Relaxed structures: Ta3TiC4

In Ta3TiC4, one Ti atom in 4 was replaced by Mg, V or Zr. All runs used one cell of 32 atoms, in which the atoms and the lattice relaxed.

Mg substituting for Ti in Ta3TiC4 (P4/mmm), 1 in 4, relaxed in PBEsol (VASP):
{"group": "I4/mmm", "cell": {"a": 6.255, "c": 17.656}, "sites": [["C", "4e", 0, 0, 0.1266], ["C", "4e", 0, 0, 0.3776], ["C", "8f", 0.25, 0.25, 0.25], ["C", "8g", 0, 0.5, 0.1237], ["C", "8h", 0.2457, 0.2457, 0.5], ["Mg", "2a", 0, 0, 0], ["Ta", "4d", 0, 0.5, 0.25], ["Ta", "4e", 0, 0, 0.2522], ["Ta", "16m", 0.2499, 0.2499, 0.3792], ["Ti", "2b", 0, 0, 0.5], ["Ti", "4c", 0, 0.5, 0]]}

V substituting for Ti in Ta3TiC4 (P4/mmm), 1 in 4, relaxed in PBEsol (VASP):
{"group": "I4/mmm", "cell": {"a": 6.231, "c": 17.608}, "sites": [["C", "4e", 0, 0, 0.122], ["C", "4e", 0, 0, 0.3761], ["C", "8f", 0.25, 0.25, 0.25], ["C", "8g", 0, 0.5, 0.1229], ["C", "8h", 0.2485, 0.2485, 0], ["Ta", "4d", 0, 0.5, 0.25], ["Ta", "4e", 0, 0, 0.2498], ["Ta", "16m", 0.2488, 0.2488, 0.1215], ["Ti", "2b", 0, 0, 0.5], ["Ti", "4c", 0, 0.5, 0], ["V", "2a", 0, 0, 0]]}

Zr substituting for Ti in Ta3TiC4 (P4/mmm), 1 in 4, relaxed in PBEsol (VASP):
{"group": "I4/mmm", "cell": {"a": 6.269, "c": 17.724}, "sites": [["C", "4e", 0, 0, 0.1271], ["C", "4e", 0, 0, 0.3768], ["C", "8f", 0.25, 0.25, 0.25], ["C", "8g", 0, 0.5, 0.1238], ["C", "8h", 0.2442, 0.2442, 0.5], ["Ta", "4d", 0, 0.5, 0.25], ["Ta", "4e", 0, 0, 0.2503], ["Ta", "16m", 0.2479, 0.2479, 0.3774], ["Ti", "2b", 0, 0, 0.5], ["Ti", "4c", 0, 0.5, 0], ["Zr", "2a", 0, 0, 0]]}
